Relaxed structures: Si2GeSn

One point defect at a time was put into Si2GeSn: Si vacancy (next to 1 Si and 3 Sn); Si-on-Sn antisite. The perfect cell has 36 atoms. Its lattice was held, and the atoms relaxed.

Si2GeSn (P3m1), relaxed in RPBE (VASP):
{"group": "P3m1", "cell": {"a": 4.152, "c": 6.857}, "sites": [["Ge", "1b", "1/3", "2/3", 0.4554], ["Si", "1c", "2/3", "1/3", 0.5683], ["Si", "1c", "2/3", "1/3", 0.9169], ["Sn", "1b", "1/3", "2/3", 0.0594]]}

A neutral Si vacancy (next to 1 Si and 3 Sn) in Si2GeSn (P3m1), 36-atom cell, relaxed in PBEsol (GPAW):
{"group": "R3m", "cell": {"a": 12.197, "c": 20.176}, "sites": [["Ge", "9b", 0.2188, 0.1094, 0.0431], ["Ge", "9b", 0.22, 0.11, 0.3702], ["Ge", "9b", 0.2222, 0.4444, 0.3741], ["Si", "3a", 0, 0, 0.09], ["Si", "3a", 0, 0, 0.4118], ["Si", "3a", 0, 0, 0.5286], ["Si", "3a", 0, 0, 0.7448], ["Si", "3a", 0, 0, 0.8618], ["Si", "18c", 0.0017, 0.3342, 0.0777], ["Si", "18c", 0.0082, 0.3394, 0.8619], ["Sn", "9b", 0.1822, 0.0911, 0.2361], ["Sn", "9b", 0.2215, 0.4431, 0.2426], ["Sn", "9b", 0.2216, 0.1108, 0.9109]]}

A neutral Si vacancy (next to 1 Si and 3 Sn) in Si2GeSn (P3m1), 36-atom cell, relaxed in RPBE (VASP):
{"group": "R3m", "cell": {"a": 12.456, "c": 20.572}, "sites": [["Ge", "9b", 0.2201, 0.11, 0.3717], ["Ge", "9b", 0.2201, 0.11, 0.043], ["Ge", "9b", 0.2222, 0.1111, 0.7077], ["Si", "3a", 0, 0, 0.0861], ["Si", "3a", 0, 0, 0.4127], ["Si", "3a", 0, 0, 0.5285], ["Si", "3a", 0, 0, 0.7454], ["Si", "3a", 0, 0, 0.8614], ["Si", "18c", 0.0014, 0.3342, 0.0783], ["Si", "18c", 0.0071, 0.339, 0.8613], ["Sn", "9b", 0.1888, 0.0944, 0.2369], ["Sn", "9b", 0.2215, 0.1107, 0.9099], ["Sn", "9b", 0.2217, 0.4434, 0.242]]}

A neutral Si-on-Sn antisite in Si2GeSn (P3m1), 36-atom cell, relaxed in PBEsol (GPAW):
{"group": "R3m", "cell": {"a": 12.197, "c": 20.176}, "sites": [["Ge", "3a", 0, 0, 0.254], ["Ge", "3a", 0, 0, 0.5956], ["Ge", "3a", 0, 0, 0.9294], ["Ge", "18c", 0.0011, 0.3344, 0.5964], ["Si", "3a", 0, 0, 0.1302], ["Si", "9b", 0.104, 0.208, 0.0875], ["Si", "9b", 0.11, 0.2201, 0.9692], ["Si", "9b", 0.1103, 0.2207, 0.2977], ["Si", "9b", 0.1107, 0.2214, 0.4156], ["Si", "9b", 0.1109, 0.2218, 0.7504], ["Si", "9b", 0.111, 0.2219, 0.6334], ["Sn", "3a", 0, 0, 0.4645], ["Sn", "3a", 0, 0, 0.7985], ["Sn", "18c", 0, 0.3317, 0.1313]]}

A neutral Si-on-Sn antisite in Si2GeSn (P3m1), 36-atom cell, relaxed in RPBE (VASP):
{"group": "R3m", "cell": {"a": 12.456, "c": 20.572}, "sites": [["Ge", "3a", 0, 0, 0.2541], ["Ge", "3a", 0, 0, 0.5959], ["Ge", "3a", 0, 0, 0.9296], ["Ge", "18c", 0.0012, 0.3344, 0.5967], ["Si", "3a", 0, 0, 0.1294], ["Si", "9b", 0.1035, 0.207, 0.0873], ["Si", "9b", 0.1098, 0.2197, 0.9698], ["Si", "9b", 0.1105, 0.2209, 0.2983], ["Si", "9b", 0.1107, 0.2214, 0.4153], ["Si", "9b", 0.1109, 0.2218, 0.75], ["Si", "9b", 0.111, 0.2219, 0.634], ["Sn", "3a", 0, 0, 0.4638], ["Sn", "3a", 0, 0, 0.7978], ["Sn", "18c", 0.0019, 0.3351, 0.7974]]}
